Trigonal Zr4TiO10 from first principles

The starting structure is that of ZrO2 (Fm-3m), with 1/5 of the Zr replaced by Ti in one ordered arrangement.

The DFT code relaxed the cell in PBEsol, with the DFT code's soft PAW datasets, plane waves to 420 eV, Gaussian smearing of 0.02 eV. That geometry also served for the hybrid B3LYP+D3(BJ)-ATM. A copy was also relaxed with the machine-learned potential SevenNet-l3i5.

Computing times, on virtual CPUs of a shared Intel Xeon (Granite Rapids) server
Method | k-points | One run
PBEsol | 8×8×8 | 2.4 min on 1 CPU
r2SCAN | 8×8×8 | 95 s on 1 CPU
B3LYP+D3(BJ)-ATM | 5×5×5 | 3 min on 4 CPUs
SevenNet-l3i5 | n/a | 1.4 s on 1 CPU
One run is the wall time to compute the 15-atom cell from scratch, at fixed geometry with those k-points, plus any analysis of its bands, orbitals and charges, which differs between methods.

A machine-learned potential finds that this structure, once disturbed, distorts and gains at least 42 meV per atom. The B3LYP+D3(BJ)-ATM k-mesh misses a band edge, which was reached by a step of 0.29 eV along the PBEsol bands.

Property | PBEsol | B3LYP+D3(BJ)-ATM | SevenNet-l3i5
Band gap (eV) | 2.08 | 3.93 | n/a
Formation energy (eV/atom) | −3.345 | n/a | −3.165
Volume per atom (Å³) | 10.48 | n/a | 10.99
Bulk modulus (GPa) | n/a | n/a | 235

In PBEsol the gap is indirect; the valence edge is mainly O p; the conduction edge is mainly Ti d.

At 0 K, SevenNet-l3i5 finds it unstable, with imaginary vibration at the zone centre (down to 199i cm⁻¹).

The crystal is trigonal (R-3m). Its primitive cell in extended XYZ format, in Å:
15
Lattice="1.7792 3.0817 0 -1.7792 3.0817 0 0 -2.0545 14.3391" pbc="T T T"
O 0 0 10.86
O 0 2.054 9.381
O 0 4.109 7.897
O 0 0 6.442
O 0 2.054 4.958
O 0 4.109 3.48
O 0 0 2.003
O 0 2.054 0.589
O 0 2.054 13.75
O 0 4.109 12.336
Ti 0 0 0
Zr 0 2.054 11.602
Zr 0 0 8.64
Zr 0 4.109 5.699
Zr 0 2.054 2.737